Orthorhombic Sc2HfS4 from first principles

The starting structure is a calculated one from the Alexandria database (agm003461219).

We optimised the atoms and lattice with plane-wave PBEsol in our DFT code, keeping the symmetry. For comparison we relaxed it with the hybrid HSE06 (our DFT code).

Computing times, on virtual CPUs of a shared AMD EPYC server
Method | k-points | One run
PBEsol (our DFT code) | 6×6×10 | 35 s on 1 CPU
r2SCAN (our DFT code) | 6×6×10 | 48 s on 1 CPU
r2SCAN-L (VASP) | 6×6×10 | not given
HSE12s (our DFT code) | 5×5×8 | 48 s on 4 CPUs
HSE06 (our DFT code) | 5×5×8 | 45 s on 4 CPUs
One run is the wall time to compute the 7-atom cell from scratch, at fixed geometry with those k-points, plus any analysis of its bands, orbitals and charges, which differs between methods.

The formation energy's elemental references include the S8 molecule. The resistivity is only the part that phonons cause in a perfect, ordered crystal, by the Boltzmann equation with harmonic phonons and no thermal expansion. In tests, half of 74 compounds measured 1.1 to 2 times r2SCAN's value, or 1.2 to 2.1 times PBEsol's, in part from their defects. A quarter measured more, carbides often several times as much, and a few about a third less than was computed. Spin-orbit coupling is left out, and can matter with Hf: in tests with Ta, W, Re, Ir and Pt, leaving it out put the resistivity 4 to 36% low. The mean over directions is the inverse of the mean conductivity, and is near a polycrystal's value. HSE06 tends to make a metal's bands too wide and its moments too large, so a GGA is often nearer to measurement.

data_Sc2HfS4
_symmetry_space_group_name_H-M 'Cmmm'
_symmetry_Int_Tables_number 65
_cell_length_a 7.295
_cell_length_b 10.126
_cell_length_c 3.586
_cell_angle_alpha 90
_cell_angle_beta 90
_cell_angle_gamma 90
loop_
_atom_site_label
_atom_site_fract_x
_atom_site_fract_y
_atom_site_fract_z
S1 0.2504 0 0
S2 0 0.2449 0.5
Sc1 0.25 0.25 0
Hf1 0 0.5 0.5

At 0 K, PBEsol finds no imaginary vibration in a supercell of 112 atoms.

Property | Method and value
Formation energy (eV/atom) | PBEsol gives −1.918, HSE06 gives −1.991
Volume per atom (Å³) | PBEsol gives 18.92, HSE06 gives 19.50
Resistivity from phonons at 300 K (mean over directions), in μΩ cm | PBEsol gives 37.6
Bulk modulus (GPa) | PBEsol gives 81, HSE06 gives 80

It has no band gap in PBEsol, and the states at the Fermi level are mainly Sc d and Hf d. It has none in HSE12s or HSE06 either.